Relaxed structures: YbFe2

In YbFe2, one Fe atom in 16 was replaced by Ni or Zn. All runs used one cell of 24 atoms, in which the atoms and the lattice relaxed.

YbFe2 (Fd-3m), spin-polarized, relaxed in PBEsol (VASP):
{"group": "Fd-3m", "origin": 2, "cell": {"a": 6.978}, "sites": [["Fe", "16d", 0, 0, 0.5], ["Yb", "8a", 0.125, 0.125, 0.125]]}

YbFe2 (Fd-3m), spin-polarized, relaxed in LDA (our DFT code):
{"group": "Fd-3m", "origin": 2, "cell": {"a": 6.904}, "sites": [["Fe", "16d", 0, 0, 0.5], ["Yb", "8a", 0.125, 0.125, 0.125]]}

Ni substituting for Fe in YbFe2 (Fd-3m), 1 in 16, spin-polarized, relaxed in PBEsol (VASP):
{"group": "R-3m", "cell": {"a": 9.833, "c": 12.194}, "sites": [["Fe", "9d", 0, 0.5, 0.5], ["Fe", "18f", 0, 0.2505, 0], ["Fe", "18h", 0.084, 0.1681, 0.6711], ["Ni", "3b", 0, 0, 0.5], ["Yb", "6c", 0, 0, 0.1246], ["Yb", "18h", 0.0044, 0.5022, 0.1253]]}

Ni substituting for Fe in YbFe2 (Fd-3m), 1 in 16, spin-polarized, relaxed in LDA (our DFT code):
{"group": "R-3m", "cell": {"a": 9.739, "c": 12.041}, "sites": [["Fe", "9d", 0, 0.5, 0.5], ["Fe", "18f", 0, 0.2502, 0], ["Fe", "18h", 0.0834, 0.1669, 0.6701], ["Ni", "3b", 0, 0, 0.5], ["Yb", "6c", 0, 0, 0.1242], ["Yb", "18h", 0.0027, 0.5013, 0.1252]]}

Ni substituting for Fe in YbFe2 (Fd-3m), 1 in 16, spin-polarized, relaxed in r2SCAN (our DFT code) (doubtful):
{"group": "R-3m", "cell": {"a": 10.257, "c": 12.746}, "sites": [["Fe", "9d", 0, 0.5, 0.5], ["Fe", "18f", 0, 0.25, 0], ["Fe", "18h", 0.0845, 0.169, 0.6687], ["Ni", "3b", 0, 0, 0.5], ["Yb", "6c", 0, 0, 0.125], ["Yb", "18h", 0.0026, 0.5013, 0.1245]]}

Zn substituting for Fe in YbFe2 (Fd-3m), 1 in 16, spin-polarized, relaxed in PBEsol (VASP):
{"group": "R-3m", "cell": {"a": 9.876, "c": 12.265}, "sites": [["Fe", "9d", 0, 0.5, 0.5], ["Fe", "18f", 0, 0.252, 0], ["Fe", "18h", 0.0836, 0.1673, 0.6734], ["Yb", "6c", 0, 0, 0.1219], ["Yb", "18h", 0.0001, 0.5, 0.1255], ["Zn", "3b", 0, 0, 0.5]]}

Zn substituting for Fe in YbFe2 (Fd-3m), 1 in 16, spin-polarized, relaxed in LDA (our DFT code):
{"group": "R-3m", "cell": {"a": 9.777, "c": 12.075}, "sites": [["Fe", "9d", 0, 0.5, 0.5], ["Fe", "18f", 0, 0.2507, 0], ["Fe", "18h", 0.0828, 0.1656, 0.6732], ["Yb", "6c", 0, 0, 0.1222], ["Yb", "18h", 0, 0.5, 0.8747], ["Zn", "3b", 0, 0, 0.5]]}

Zn substituting for Fe in YbFe2 (Fd-3m), 1 in 16, spin-polarized, relaxed in r2SCAN (our DFT code) (doubtful):
{"group": "R-3m", "cell": {"a": 10.326, "c": 12.787}, "sites": [["Fe", "9d", 0, 0.5, 0.5], ["Fe", "18f", 0, 0.2509, 0], ["Fe", "18h", 0.0877, 0.1753, 0.6714], ["Yb", "6c", 0, 0, 0.1245], ["Yb", "18h", 0.0014, 0.5007, 0.8753], ["Zn", "3b", 0, 0, 0.5]]}
